Orthorhombic Mn4GaAl3 from first principles

The starting structure is a calculated one from the Alexandria database (agm006059715).

How was it computed?
Structure relaxed by r2SCAN in the program VASP. Also run on that structure: MVS (VASP) and LDA (GPAW). Relaxed separately: PBEsol (VASP).

Computing times, on virtual CPUs of a shared AMD EPYC server
Method | k-points | One run
r2SCAN (VASP) | 11×10×5 | not given
r2SCAN (GPAW) | 11×10×5 | 5.8 min on 8 CPUs
PBEsol (VASP) | 11×10×5 | not given
LDA (GPAW) | 11×10×5 | 3.8 min on 8 CPUs
r2SCAN+rVV10 (VASP) | 11×10×5 | not given
MVS (VASP) | 11×10×5 | not given
One run is the wall time to compute the 8-atom cell from scratch, at fixed geometry with those k-points, plus any analysis of its bands, orbitals and charges, which differs between methods.

r2SCAN tends to overstate a metal's moments. The formation energy's elemental references include antiferromagnetic fcc Mn. MVS is the meta-GGA “made very simple”, a forerunner of SCAN. The density of states is a broadened average over interpolated bands, and can be 20% or more from the value at the Fermi level itself. The spins were started parallel.

What does the calculation predict?
Method | Formation energy (eV/atom) | Spin moment per atom (μB) | Volume per atom (Å³) | Density of states within 0.4 eV of E_F (states/eV per atom)
r2SCAN | −0.294 | 1.36 | 13.44 | 0.51
PBEsol | −0.225 | 1.15 | 12.76 | 0.58
MVS | n/a | 1.55 | n/a | 0.63
LDA | n/a | 1.17 | n/a | 0.66

It has no band gap in r2SCAN, and the states at the Fermi level are mainly Mn d.

What is known of its stability?
In r2SCAN an antiparallel order lies 54 meV per Mn atom lower.

Where are the atoms?
The crystal is orthorhombic, Pmmm (No. 47), with a = 3.683 Å, b = 3.817 Å, c = 7.645 Å. Its sites are Al 1h (1/2, 1/2, 1/2), 2s (1/2, 0, 0.251); Mn 1a (0, 0, 0), 1c (0, 0, 1/2), 2r (0, 1/2, 0.249); Ga 1f (1/2, 1/2, 0).